Relaxed structures: Ge3Si3N8

In Ge3Si3N8, one Si atom in 6 (site 3 of 3) was replaced by Al or Sb. All runs used one cell of 28 atoms, in which the atoms and the lattice relaxed.

Al substituting for Si (site 3 of 3) in Ge3Si3N8 (Pm), 1 in 6, spin-polarized, relaxed in PBEsol (GPAW):
28
Lattice="0 -6.0401 0 7.9328 0 -0.0088 3.9587 3.0201 6.8508" pbc="T T T"
N 5.442 0 0.115
N 5.402 -3.02 0.158
Ge 5.382 -4.523 1.149
Ge 5.382 -1.517 1.149
Ge 2.302 -4.536 1.576
Ge 2.302 -1.505 1.576
N 1.405 -3.02 2.031
N 1.42 0 2.107
N 6.818 -4.525 2.289
N 6.818 -1.515 2.289
N 3.979 -4.55 2.358
N 3.979 -1.49 2.358
Ge 7.684 -3.02 2.82
Ge 7.656 0 2.818
Si 4.193 -1.526 4.113
Si 4.193 1.526 4.113
N 5.088 -3.02 4.566
N 7.979 -3.02 4.646
N 4.986 0 4.622
N 7.851 0 4.625
N 10.519 -1.588 4.751
N 10.519 1.588 4.751
Si 9.67 -3.02 5.227
Al 9.634 0 5.188
Si 6.509 -3.02 5.629
Si 6.443 0 5.633
N 6.461 -1.517 6.565
N 6.461 1.517 6.565

Sb substituting for Si (site 3 of 3) in Ge3Si3N8 (Pm), 1 in 6, spin-polarized, relaxed in PBEsol (GPAW):
28
Lattice="0 -6.1391 0 8.0514 0 -0.0175 4.0114 3.0695 6.7842" pbc="T T T"
N 5.305 -3.07 0.136
N 5.388 0 0.152
Ge 5.39 -4.591 1.149
Ge 5.39 -1.549 1.149
Ge 2.337 -4.607 1.584
Ge 2.337 -1.532 1.584
N 1.449 -3.07 2.039
N 6.956 -4.57 2.111
N 6.956 -1.569 2.111
N 1.443 0 2.148
N 4.014 -4.614 2.37
N 4.014 -1.525 2.37
Ge 7.696 0 2.654
Ge 7.803 -3.07 2.752
Si 4.331 -1.588 4.087
Si 4.331 1.588 4.087
N 5.287 -3.07 4.468
N 7.771 0 4.476
N 8.155 -3.07 4.585
N 5.018 0 4.602
N 10.847 -1.764 4.87
Sb 9.765 0 4.941
N 10.847 1.764 4.87
Si 9.811 -3.07 5.241
Si 6.675 -3.07 5.578
Si 6.475 0 5.604
N 6.546 -1.548 6.507
N 6.546 1.548 6.507
